Relaxed structures: InS

The amount of Ge in a sheet of InS was varied, by putting it in place of one In atom in cells of 36, 16 and 8 atoms. In each cell the atoms and the in-plane lattice relaxed.

Ge substituting for In in a sheet of InS, 5.56% Ge, spin-polarized, relaxed in PBEsol (GPAW):
36
Lattice="11.5027 0 0 -5.7513 9.9616 0 0 0 18.145" pbc="T T F"
S 3.834 2.213 6.487
S 7.669 2.213 6.487
S -1.917 5.534 6.484
S 1.917 5.534 6.484
S 5.751 5.535 6.487
S 0 8.855 6.484
S 0 2.145 6.553
S -3.894 8.889 6.553
S 3.894 8.889 6.553
Ge 0 0 7.594
In 3.843 0.01 7.696
In 7.659 0.01 7.696
In 1.931 3.323 7.696
In 5.751 3.321 7.683
In 9.572 3.323 7.696
In 0 6.641 7.677
In 3.838 6.628 7.696
In 7.664 6.628 7.696
In 0 0 10.406
In 0 6.641 10.449
In 3.837 0.004 10.464
In 7.666 0.004 10.464
In 1.922 3.321 10.464
In 5.751 3.321 10.457
In 9.581 3.321 10.464
In 3.836 6.637 10.464
In 7.666 6.637 10.464
S 0 2.215 11.634
S -1.915 5.536 11.648
S 1.915 5.536 11.648
S -3.833 8.854 11.634
S 0 8.852 11.648
S 3.833 8.854 11.634
S 3.838 2.216 11.655
S 7.664 2.216 11.655
S 5.751 5.53 11.655

Ge substituting for In in a sheet of InS, 12.5% Ge, relaxed in PBEsol (GPAW):
16
Lattice="7.6609 0 0 -3.8305 6.6345 0 0 0 18.145" pbc="T T F"
S 0 2.189 6.536
S 3.83 2.212 6.492
S -1.935 5.54 6.536
S 1.935 5.54 6.536
Ge 0 0 7.526
In 3.83 0.017 7.723
In 1.93 3.309 7.723
In 5.731 3.309 7.723
In 0 0 10.35
In 3.83 0.007 10.481
In 1.921 3.314 10.481
In 5.74 3.314 10.481
S 0 2.194 11.63
S -1.93 5.537 11.63
S 1.93 5.537 11.63
S 3.83 2.212 11.683

Ge substituting for In in a sheet of InS, 25% Ge, relaxed in PBEsol (GPAW):
8
Lattice="0 6.3443 0 -4.0589 0 0 0 0 18.145" pbc="T T F"
S 0 1.99 6.607
S -2.029 5.392 6.731
Ge 0 6.19 7.588
In -2.029 3.034 7.756
In 0 0.082 10.281
In -2.029 3.168 10.504
S -2.029 5.454 11.468
S 0 2.183 11.644
